Relaxed structures: Mo2Te3S

Sheets with different numbers of (100) layers were taken from layered Mo2Te3S, stacked as in the bulk. Indices refer to the conventional cell of the ordered crystal (Cm). On the hexagonal axes of the simpler crystal in which Te and S aren't told apart, (100) is of the type {0001}. Each sheet stands free in vacuum, and its atoms and in-plane lattice relaxed.

Mo2Te3S (Cm), relaxed in r2SCAN+rVV10:
{"group": "Cm", "cell": {"a": 28.586, "b": 3.443, "c": 5.953, "beta": 101.31}, "sites": [["Mo", "2a", 0.1218, 0, 0.4681], ["Mo", "2a", 0.1224, 0.5, 0.9484], ["Mo", "2a", 0.3727, 0.5, 0.5483], ["Mo", "2a", 0.3728, 0, 0.0257], ["S", "2a", 0.0706, 0, 0.7442], ["S", "2a", 0.321, 0, 0.6548], ["Te", "2a", 0.0572, 0.5, 0.2285], ["Te", "2a", 0.1862, 0.5, 0.3519], ["Te", "2a", 0.1899, 0, 0.855], ["Te", "2a", 0.3081, 0.5, 0.144], ["Te", "2a", 0.4366, 0.5, 0.2663], ["Te", "2a", 0.4408, 0, 0.7648]]}

Mo2Te3S (Cm), relaxed in rVV10:
{"group": "Cm", "cell": {"a": 28.641, "b": 3.498, "c": 6.044, "beta": 101.34}, "sites": [["Mo", "2a", 0.1216, 0, 0.4678], ["Mo", "2a", 0.1223, 0.5, 0.9471], ["Mo", "2a", 0.3725, 0.5, 0.5497], ["Mo", "2a", 0.3727, 0, 0.0256], ["S", "2a", 0.07, 0, 0.7436], ["S", "2a", 0.3203, 0, 0.6554], ["Te", "2a", 0.0562, 0.5, 0.2275], ["Te", "2a", 0.187, 0.5, 0.3517], ["Te", "2a", 0.1909, 0, 0.8544], ["Te", "2a", 0.3071, 0.5, 0.1444], ["Te", "2a", 0.4373, 0.5, 0.2674], ["Te", "2a", 0.4419, 0, 0.7655]]}

A sheet of Mo2Te3S (Cm), 1 layer, relaxed in r2SCAN+rVV10:
6
Lattice="3.441 0 0 0 5.9468 0 0 0 16.7847" pbc="T T F"
Te 1.721 1.057 6.541
Te 0 4.018 6.649
Mo 0 1.984 8.436
Mo 1.721 5.073 8.446
S 1.721 1.056 9.875
Te 0 4.013 10.274

A sheet of Mo2Te3S (Cm), 1 layer, relaxed in rVV10:
6
Lattice="3.4927 0 0 0 6.0315 0 0 0 16.7847" pbc="T T F"
Te 1.746 1.072 6.508
Te 0 4.075 6.622
Mo 0 2.01 8.439
Mo 1.746 5.148 8.45
S 1.746 1.072 9.896
Te 0 4.069 10.309

A sheet of Mo2Te3S (Cm), 2 layers, relaxed in r2SCAN+rVV10:
12
Lattice="3.4417 0 0 0 5.95 0 0 0 23.8266" pbc="T T F"
Te 1.721 1.063 6.531
Te 0 4.023 6.64
Mo 0 1.984 8.426
Mo 1.721 5.084 8.433
S 1.721 1.06 9.876
Te 0 4.02 10.252
Te 1.721 5.092 13.585
Te 0 2.112 13.69
Mo 1.721 1.065 15.496
Mo 0 4.153 15.474
S 1.721 5.08 16.916
Te 0 2.128 17.319

A sheet of Mo2Te3S (Cm), 2 layers, relaxed in rVV10:
12
Lattice="3.495 0 0 0 6.0361 0 0 0 23.8266" pbc="T T F"
Te 1.747 1.076 6.492
Te 0 4.078 6.609
Mo 0 2.007 8.425
Mo 1.747 5.158 8.432
S 1.747 1.073 9.893
Te 0 4.075 10.28
Te 1.747 5.17 13.557
Te 0 2.144 13.666
Mo 1.747 1.082 15.505
Mo 0 4.217 15.481
S 1.747 5.155 16.94
Te 0 2.162 17.359
